Crystal record: AcAgOS (P4/nmm)

This crystal was modelled from AcAgOSe (P4/nmm) by replacing Se by S.

HSE06: hybrid DFT (our DFT code), gave the structure
r2SCAN: meta-GGA DFT (our DFT code), relaxed for itself
MACE-MPA-0+D3(BJ): machine-learned potential, relaxed for itself
MS2: meta-GGA DFT (VASP), relaxed for itself

Computing times, on virtual CPUs of a shared AMD EPYC server
Method | k-points | One run
HSE06 (our DFT code) | 6×6×3 | 57 s on 4 CPUs
r2SCAN (our DFT code) | 6×6×3 | 47 s on 1 CPU
MS2 (VASP) | 6×6×3 | not given
TM (VASP) | 6×6×3 | not given
CAM-B3LYP (our DFT code) | 4×4×2 | 82 s on 2 CPUs
MACE-MPA-0+D3(BJ) | n/a | under 1 s on 1 CPU
One run is the wall time to compute the 8-atom cell from scratch, at fixed geometry with those k-points, plus any analysis of its bands, orbitals and charges, which differs between methods. Semilocal runs correct the energies, forces and stresses of CAM-B3LYP (our DFT code) for a coarse k-mesh, and a single run's time leaves them out.

Spin-orbit coupling is left out of the properties listed below, though the crystal holds Ac. The formation energy's elemental references include the S8 molecule.

Property | HSE06 | r2SCAN | MACE-MPA-0+D3(BJ) | MS2
Band gap (eV) | 2.18 | 1.61 | n/a | 1.45
Formation energy (eV/atom) | −2.122 | −2.228 | −2.134 | −2.080
Volume per atom (Å³) | 20.06 | 20.10 | 18.94 | 19.52
Bulk modulus (GPa) | n/a | n/a | 84 | n/a
Harmonic-mean electron mass (m_e) | n/a | 0.281 | n/a | 0.264
Harmonic-mean hole mass (m_e) | n/a | 0.59 | n/a | 0.55

In HSE06 the gap is direct. CAM-B3LYP typically makes a semiconductor's gap 2.5 eV too wide. The hybrid CAM-B3LYP in our DFT code disagrees on the band gap, giving 4.92 eV.

At 0 K, HSE06 finds no imaginary vibration at the zone centre.

The crystal is tetragonal (P4/nmm). Its primitive cell in POSCAR format:
AcAgOS
1.0
0 -2.9529 2.9529
0 2.9529 2.9529
-9.2035 0 0
O S Ag Ac
2 2 2 2
Direct
0 0 0.5
0.5 0.5 0.5
0.5 0 0.8174
0 0.5 0.1826
0 0 0
0.5 0.5 0
0.5 0 0.3599
0 0.5 0.6401

Ac has 4 O at 2.45 Å.